Relaxed structures: K2Ag2GeSe4

In K2Ag2GeSe4, one K atom in 8 was replaced by Rb or Ra. All runs used one cell of 36 atoms, in which the atoms and the lattice relaxed.

K2Ag2GeSe4 (Fddd), relaxed in r2SCAN (VASP):
{"group": "Fddd", "origin": 2, "cell": {"a": 6.639, "b": 13.879, "c": 21.875}, "sites": [["Ag", "16g", 0.125, 0.125, 0.0516], ["Ge", "8b", 0.125, 0.125, 0.625], ["K", "16g", 0.125, 0.125, 0.4386], ["Se", "32h", 0.0703, 0.2692, 0.9367]]}

K2Ag2GeSe4 (Fddd), relaxed in PBEsol (VASP):
{"group": "Fddd", "origin": 2, "cell": {"a": 6.588, "b": 13.66, "c": 21.483}, "sites": [["Ag", "16g", 0.125, 0.125, 0.05], ["Ge", "8b", 0.125, 0.125, 0.625], ["K", "16g", 0.125, 0.125, 0.4386], ["Se", "32h", 0.0735, 0.2669, 0.938]]}

Rb substituting for K in K2Ag2GeSe4 (Fddd), 1 in 8, relaxed in r2SCAN (VASP) (doubtful):
36
Lattice="6.6537 -0.0416 0 -3.2837 -6.9334 0 0 0 -22.0284" pbc="T T T"
Ge 3.327 -0.021 -21.979
Se -1.238 -5.492 -20.606
K 1.685 -3.487 -20.591
Se 4.608 -1.483 -20.606
Ag 0 0 -20.415
Ag -1.642 -3.467 -18.057
Se 2.976 -4.964 -17.856
Se 0.394 -2.011 -17.856
K 3.327 -0.021 -17.889
Ge 1.685 -3.487 -16.506
Se 0.38 -4.944 -15.152
Se 2.99 -2.031 -15.152
K 0 0 -15.113
Ag -1.642 -3.467 -14.924
Ag 3.327 -0.021 -12.603
Se -1.978 -5.476 -12.374
K 1.685 -3.487 -12.416
Se 5.348 -1.499 -12.374
Ge 0 0 -11.023
Se 2.078 -5.497 -9.677
Se 1.292 -1.478 -9.677
K -1.642 -3.467 -9.625
Ag 3.327 -0.021 -9.464
Ag 1.685 -3.487 -7.124
K 0 0 -6.957
Se -0.348 -4.949 -6.897
Se 3.718 -2.026 -6.897
Ge -1.642 -3.467 -5.558
Se 3.693 -4.975 -4.224
Se -0.323 -2 -4.224
K 3.327 -0.021 -4.116
Ag 1.685 -3.487 -4.01
Ag 0 0 -1.537
Rb -1.642 -3.467 -1.392
Se 1.351 -5.512 -1.328
Se 2.019 -1.463 -1.328

Rb substituting for K in K2Ag2GeSe4 (Fddd), 1 in 8, relaxed in PBEsol (VASP):
36
Lattice="6.5819 -0.0177 0 -3.2726 -6.8374 0 0 0 -21.593" pbc="T T T"
Ge 3.291 -0.009 -21.558
Se -1.273 -5.381 -20.175
K 1.655 -3.428 -20.195
Se 4.583 -1.475 -20.175
Ag 0 0 -19.944
Ag -1.636 -3.419 -17.786
Se 2.958 -4.91 -17.534
Se 0.351 -1.945 -17.534
K 3.291 -0.009 -17.531
Ge 1.655 -3.428 -16.18
Se 0.347 -4.901 -14.823
Se 2.962 -1.954 -14.823
K 0 0 -14.812
Ag -1.636 -3.419 -14.565
Ag 3.291 -0.009 -12.416
Se -1.963 -5.362 -12.158
K 1.655 -3.428 -12.171
Se 5.273 -1.493 -12.158
Ge 0 0 -10.805
Se 2.005 -5.371 -9.454
Se 1.304 -1.484 -9.454
K -1.636 -3.419 -9.434
Ag 3.291 -0.009 -9.193
Ag 1.655 -3.428 -7.041
Se -0.331 -4.907 -6.782
Se 3.64 -1.948 -6.782
K 0 0 -6.814
Ge -1.636 -3.419 -5.439
Se 3.62 -4.921 -4.105
Se -0.311 -1.934 -4.105
K 3.291 -0.009 -4.038
Ag 1.655 -3.428 -3.814
Ag 0 0 -1.622
Rb -1.636 -3.419 -1.363
Se 1.33 -5.386 -1.345
Se 1.979 -1.469 -1.345

Ra substituting for K in K2Ag2GeSe4 (Fddd), 1 in 8, relaxed in r2SCAN (VASP):
36
Lattice="6.5814 -0.0053 0 -3.2853 -6.9443 0 0 0 -22.2452" pbc="T T T"
Ge 3.291 -0.003 -22.211
Se -1.327 -5.388 -20.803
Se 4.623 -1.561 -20.803
K 1.648 -3.475 -20.668
Ag 0 0 -20.546
Ag -1.643 -3.472 -18.505
K 3.291 -0.003 -18.055
Se 2.939 -4.949 -17.985
Se 0.357 -2.001 -17.985
Ge 1.648 -3.475 -16.636
Se 0.36 -4.955 -15.286
Se 2.936 -1.994 -15.286
K 0 0 -15.231
Ag -1.643 -3.472 -15.07
Ag 3.291 -0.003 -12.758
K 1.648 -3.475 -12.552
Se -2 -5.47 -12.484
Se 5.297 -1.48 -12.484
Ge 0 0 -11.13
Se 2.012 -5.467 -9.769
Se 1.284 -1.482 -9.769
K -1.643 -3.472 -9.733
Ag 3.291 -0.003 -9.556
Ag 1.648 -3.475 -7.321
Se -0.351 -4.955 -6.978
Se 3.647 -1.995 -6.978
K 0 0 -7.044
Ge -1.643 -3.472 -5.649
Se 3.654 -4.929 -4.254
Se -0.358 -2.021 -4.254
K 3.291 -0.003 -4.208
Ag 1.648 -3.475 -3.551
Ag 0 0 -1.739
Se 1.363 -5.365 -1.419
Ra -1.643 -3.472 -1.419
Se 1.933 -1.584 -1.419

Ra substituting for K in K2Ag2GeSe4 (Fddd), 1 in 8, relaxed in PBEsol (VASP):
36
Lattice="6.492 -0.011 0 -3.2345 -6.8236 0 0 0 -21.9656" pbc="T T T"
Ge 3.246 -0.006 -21.921
Se -1.318 -5.291 -20.523
Se 4.575 -1.544 -20.523
K 1.629 -3.417 -20.411
Ag 0 0 -20.01
Ag -1.617 -3.412 -18.353
Se 2.935 -4.905 -17.785
Se 0.323 -1.929 -17.785
K 3.246 -0.006 -17.821
Ge 1.629 -3.417 -16.418
Se 0.327 -4.907 -15.064
Se 2.931 -1.928 -15.064
K 0 0 -15.032
Ag -1.617 -3.412 -14.624
Ag 3.246 -0.006 -12.744
Se -1.934 -5.33 -12.361
K 1.629 -3.417 -12.396
Se 5.191 -1.504 -12.361
Ge 0 0 -11
Se 1.96 -5.336 -9.626
K -1.617 -3.412 -9.61
Se 1.298 -1.498 -9.626
Ag 3.246 -0.006 -9.277
Ag 1.629 -3.417 -7.465
K 0 0 -6.964
Se -0.309 -4.91 -6.923
Se 3.566 -1.925 -6.923
Ge -1.617 -3.412 -5.595
Se 3.574 -4.879 -4.163
Se -0.317 -1.956 -4.163
K 3.246 -0.006 -4.156
Ag 1.629 -3.417 -3.459
Ag 0 0 -2.02
Se 1.363 -5.291 -1.399
Ra -1.617 -3.412 -1.398
Se 1.894 -1.544 -1.399
